Relaxed structures: CaCuBN

In CaCuBN, one Ca atom in 8 was replaced by Na, Cd or Pb. All runs used one cell of 32 atoms, in which the atoms and the lattice relaxed.

CaCuBN (P4/nmm), relaxed in r2SCAN:
{"group": "P4/nmm", "origin": 2, "cell": {"a": 3.519, "c": 7.881}, "sites": [["B", "2c", 0.25, 0.25, 0.8255], ["Ca", "2c", 0.25, 0.25, 0.3461], ["Cu", "2a", 0.25, 0.75, 0], ["N", "2c", 0.25, 0.25, 0.6526]]}

CaCuBN (P4/nmm), relaxed in PBEsol:
{"group": "P4/nmm", "origin": 2, "cell": {"a": 3.492, "c": 7.821}, "sites": [["B", "2c", 0.25, 0.25, 0.8263], ["Ca", "2c", 0.25, 0.25, 0.3458], ["Cu", "2a", 0.25, 0.75, 0], ["N", "2c", 0.25, 0.25, 0.6514]]}

CaCuBN (P4/nmm), relaxed in r2SCAN+SOC:
{"group": "P4/nmm", "origin": 2, "cell": {"a": 3.517, "c": 7.884}, "sites": [["B", "2c", 0.25, 0.25, 0.8253], ["Ca", "2c", 0.25, 0.25, 0.3461], ["Cu", "2a", 0.25, 0.75, 0], ["N", "2c", 0.25, 0.25, 0.6525]]}

CaCuBN (P4/nmm), relaxed in HSE06:
{"group": "P4/nmm", "origin": 2, "cell": {"a": 3.534, "c": 7.929}, "sites": [["B", "2c", 0.25, 0.25, 0.8216], ["Ca", "2c", 0.25, 0.25, 0.3471], ["Cu", "2a", 0.25, 0.75, 0], ["N", "2c", 0.25, 0.25, 0.6513]]}

Na substituting for Ca in CaCuBN (P4/nmm), 1 in 8, relaxed in r2SCAN:
{"group": "I4mm", "cell": {"a": 7.027, "c": 15.816}, "sites": [["B", "2a", 0, 0, 0.4161], ["B", "2a", 0, 0, 0.9128], ["B", "4b", 0, 0.5, 0.4127], ["B", "8c", 0.2481, 0.2481, 0.0875], ["Ca", "2a", 0, 0, 0.6739], ["Ca", "4b", 0, 0.5, 0.173], ["Ca", "8c", 0.2483, 0.2483, 0.3256], ["Cu", "8d", 0, 0.2497, 0.9995], ["Cu", "8d", 0, 0.2513, 0.5002], ["N", "2a", 0, 0, 0.3307], ["N", "2a", 0, 0, 0.8267], ["N", "4b", 0, 0.5, 0.3264], ["N", "8c", 0.2467, 0.2467, 0.6725], ["Na", "2a", 0, 0, 0.1744]]}

Na substituting for Ca in CaCuBN (P4/nmm), 1 in 8, relaxed in PBEsol:
{"group": "I4mm", "cell": {"a": 6.979, "c": 15.703}, "sites": [["B", "2a", 0, 0, 0.4165], ["B", "2a", 0, 0, 0.9134], ["B", "4b", 0, 0.5, 0.4131], ["B", "8c", 0.2488, 0.2488, 0.087], ["Ca", "2a", 0, 0, 0.6738], ["Ca", "4b", 0, 0.5, 0.1728], ["Ca", "8c", 0.2485, 0.2485, 0.3257], ["Cu", "8d", 0, 0.2498, 0.9995], ["Cu", "8d", 0, 0.2512, 0.5003], ["N", "2a", 0, 0, 0.3303], ["N", "2a", 0, 0, 0.8262], ["N", "4b", 0, 0.5, 0.3259], ["N", "8c", 0.2465, 0.2465, 0.673], ["Na", "2a", 0, 0, 0.1742]]}

Na substituting for Ca in CaCuBN (P4/nmm), 1 in 8, relaxed in HSE06:
{"group": "I4mm", "cell": {"a": 7.066, "c": 15.905}, "sites": [["B", "2a", 0, 0, 0.4146], ["B", "2a", 0, 0, 0.9109], ["B", "4b", 0, 0.5, 0.4107], ["B", "8c", 0.248, 0.248, 0.0896], ["Ca", "2a", 0, 0, 0.6748], ["Ca", "4b", 0, 0.5, 0.1735], ["Ca", "8c", 0.2489, 0.2489, 0.3254], ["Cu", "8d", 0, 0.25, 0.9989], ["Cu", "8d", 0, 0.2512, 0.5002], ["N", "2a", 0, 0, 0.3305], ["N", "2a", 0, 0, 0.8255], ["N", "4b", 0, 0.5, 0.3255], ["N", "8c", 0.2464, 0.2464, 0.6732], ["Na", "2a", 0, 0, 0.1749]]}

Cd substituting for Ca in CaCuBN (P4/nmm), 1 in 8, relaxed in r2SCAN:
{"group": "I4mm", "cell": {"a": 7.016, "c": 15.772}, "sites": [["B", "2a", 0, 0, 0.4141], ["B", "2a", 0, 0, 0.9119], ["B", "4b", 0, 0.5, 0.4128], ["B", "8c", 0.2489, 0.2489, 0.5873], ["Ca", "2a", 0, 0, 0.6734], ["Ca", "4b", 0, 0.5, 0.1733], ["Ca", "8c", 0.2489, 0.2489, 0.3263], ["Cd", "2a", 0, 0, 0.1689], ["Cu", "8d", 0, 0.2492, 0.9996], ["Cu", "8d", 0, 0.2509, 0.5013], ["N", "2a", 0, 0, 0.3281], ["N", "2a", 0, 0, 0.8255], ["N", "4b", 0, 0.5, 0.3263], ["N", "8c", 0.2482, 0.2482, 0.1739]]}

Cd substituting for Ca in CaCuBN (P4/nmm), 1 in 8, relaxed in PBEsol:
{"group": "I4mm", "cell": {"a": 6.969, "c": 15.632}, "sites": [["B", "2a", 0, 0, 0.4145], ["B", "2a", 0, 0, 0.9126], ["B", "4b", 0, 0.5, 0.4134], ["B", "8c", 0.2489, 0.2489, 0.5867], ["Ca", "2a", 0, 0, 0.6733], ["Ca", "4b", 0, 0.5, 0.1731], ["Ca", "8c", 0.249, 0.249, 0.3265], ["Cd", "2a", 0, 0, 0.1691], ["Cu", "8d", 0, 0.2491, 0.9997], ["Cu", "8d", 0, 0.2509, 0.5011], ["N", "2a", 0, 0, 0.3273], ["N", "2a", 0, 0, 0.8251], ["N", "4b", 0, 0.5, 0.3257], ["N", "8c", 0.2485, 0.2485, 0.1744]]}

Cd substituting for Ca in CaCuBN (P4/nmm), 1 in 8, relaxed in HSE06 (doubtful: the result may have an error that comes from the set-up or the analysis):
{"group": "I4mm", "cell": {"a": 7.036, "c": 15.994}, "sites": [["B", "2a", 0, 0, 0.4169], ["B", "2a", 0, 0, 0.9084], ["B", "4b", 0, 0.5, 0.4111], ["B", "8c", 0.2469, 0.2469, 0.5901], ["Ca", "2a", 0, 0, 0.6746], ["Ca", "4b", 0, 0.5, 0.1747], ["Ca", "8c", 0.2475, 0.2475, 0.3248], ["Cd", "2a", 0, 0, 0.145], ["Cu", "8d", 0, 0.25, 0.9986], ["Cu", "8d", 0, 0.2515, 0.5043], ["N", "2a", 0, 0, 0.3341], ["N", "2a", 0, 0, 0.8242], ["N", "4b", 0, 0.5, 0.3268], ["N", "8c", 0.248, 0.248, 0.1751]]}

Pb substituting for Ca in CaCuBN (P4/nmm), 1 in 8, relaxed in r2SCAN:
{"group": "I4mm", "cell": {"a": 7.093, "c": 15.949}, "sites": [["B", "2a", 0, 0, 0.4207], ["B", "2a", 0, 0, 0.912], ["B", "4b", 0, 0.5, 0.4119], ["B", "8c", 0.2375, 0.2375, 0.5873], ["Ca", "2a", 0, 0, 0.6757], ["Ca", "4b", 0, 0.5, 0.1726], ["Ca", "8c", 0.2489, 0.2489, 0.3255], ["Cu", "8d", 0, 0.2502, 0.9987], ["Cu", "8d", 0, 0.2526, 0.5021], ["N", "2a", 0, 0, 0.337], ["N", "2a", 0, 0, 0.827], ["N", "4b", 0, 0.5, 0.3264], ["N", "8c", 0.24, 0.24, 0.6729], ["Pb", "2a", 0, 0, 0.1601]]}

Pb substituting for Ca in CaCuBN (P4/nmm), 1 in 8, relaxed in PBEsol:
{"group": "I4mm", "cell": {"a": 7.045, "c": 15.775}, "sites": [["B", "2a", 0, 0, 0.4201], ["B", "2a", 0, 0, 0.9133], ["B", "4b", 0, 0.5, 0.4126], ["B", "8c", 0.2395, 0.2395, 0.5864], ["Ca", "2a", 0, 0, 0.6749], ["Ca", "4b", 0, 0.5, 0.1724], ["Ca", "8c", 0.2496, 0.2496, 0.3261], ["Cu", "8d", 0, 0.2502, 0.9995], ["Cu", "8d", 0, 0.2521, 0.501], ["N", "2a", 0, 0, 0.3347], ["N", "2a", 0, 0, 0.8269], ["N", "4b", 0, 0.5, 0.3258], ["N", "8c", 0.2399, 0.2399, 0.6733], ["Pb", "2a", 0, 0, 0.1635]]}

Pb substituting for Ca in CaCuBN (P4/nmm), 1 in 8, relaxed in r2SCAN+SOC:
{"group": "I4mm", "cell": {"a": 7.094, "c": 15.961}, "sites": [["B", "2a", 0, 0, 0.4214], ["B", "2a", 0, 0, 0.912], ["B", "4b", 0, 0.5, 0.4119], ["B", "8c", 0.2369, 0.2369, 0.5874], ["Ca", "2a", 0, 0, 0.6759], ["Ca", "4b", 0, 0.5, 0.1726], ["Ca", "8c", 0.2486, 0.2486, 0.3253], ["Cu", "8d", 0, 0.2503, 0.9985], ["Cu", "8d", 0, 0.2528, 0.5023], ["N", "2a", 0, 0, 0.338], ["N", "2a", 0, 0, 0.8271], ["N", "4b", 0, 0.5, 0.3265], ["N", "8c", 0.2397, 0.2397, 0.6728], ["Pb", "2a", 0, 0, 0.1586]]}

Pb substituting for Ca in CaCuBN (P4/nmm), 1 in 8, relaxed in HSE06 (doubtful: the result may have an error that comes from the set-up or the analysis):
{"group": "I4mm", "cell": {"a": 7.126, "c": 16.082}, "sites": [["B", "2a", 0, 0, 0.4211], ["B", "2a", 0, 0, 0.9094], ["B", "4b", 0, 0.5, 0.4098], ["B", "8c", 0.2352, 0.2352, 0.5895], ["Ca", "2a", 0, 0, 0.6762], ["Ca", "4b", 0, 0.5, 0.1727], ["Ca", "8c", 0.2483, 0.2483, 0.3242], ["Cu", "8d", 0, 0.2504, 0.9977], ["Cu", "8d", 0, 0.2527, 0.5036], ["N", "2a", 0, 0, 0.3393], ["N", "2a", 0, 0, 0.8259], ["N", "4b", 0, 0.5, 0.3259], ["N", "8c", 0.2405, 0.2405, 0.6737], ["Pb", "2a", 0, 0, 0.1563]]}
